Relaxed structures: FeMoAs2

The amount of W in FeMoAs2 was varied, by putting it in place of one Mo atom in cells of 32 and 16 atoms. In each cell the atoms and the lattice relaxed.

W substituting for Mo in FeMoAs2 (Pmn21), 12.5% W, spin-polarized, relaxed in PBE:
32
Lattice="0 5.8161 6.3424 0 -5.8152 6.3416 6.6974 -5.8156 -0.0004" pbc="T T T"
As 3.354 -3.31 0.475
Mo 1.682 -1.52 1.212
Fe 5.042 -4.36 2.008
As 0 -0.25 2.661
As 1.676 -2.511 3.641
As 5.016 -2.503 3.641
Mo 3.347 -4.298 4.385
W 0 1.525 4.375
Fe 3.354 -7.271 5.172
Fe 3.344 -1.456 5.172
Fe 0 -1.449 5.164
Fe 0 4.354 5.17
As 1.673 -5.584 5.829
As 5.021 -5.576 5.832
As 1.677 0.239 5.833
As 5.025 0.232 5.829
As 0 -3.304 6.808
As 3.344 -3.31 6.817
As 0 2.509 6.814
Mo 5.022 -7.332 7.554
Mo 1.676 -1.517 7.554
Mo 5.015 -1.52 7.554
Fe 5.03 -4.361 8.339
Fe 1.668 1.454 8.339
Fe 1.655 -4.359 8.35
As 3.346 -6.041 8.995
As 0 -0.237 9.002
As 3.352 -0.225 8.995
As 1.682 -2.502 9.983
As 5.022 -2.511 9.983
Mo 3.35 -4.298 10.727
Mo 0 1.518 10.725

W substituting for Mo in FeMoAs2 (Pmn21), 25% W, spin-polarized, relaxed in PBE:
16
Lattice="6.6985 0 0 3.3492 -5.8211 -0.0007 -3.3492 -0.0007 -6.3408" pbc="T T T"
As 0 -3.311 -5.872
As 3.349 -3.313 -5.863
Mo -1.668 -1.521 -5.13
Mo 1.668 -1.521 -5.13
Fe 1.664 -4.365 -4.334
Fe 5.034 -4.365 -4.334
As 0 -0.231 -3.686
As 3.349 -0.235 -3.691
As 1.678 -2.509 -2.701
As 5.021 -2.509 -2.701
Mo 3.349 -4.303 -1.958
W 6.698 -4.298 -1.964
Fe 3.349 -1.454 -1.173
Fe 6.698 -1.465 -1.17
As 5.02 -5.587 -0.513
As 8.377 -5.587 -0.513
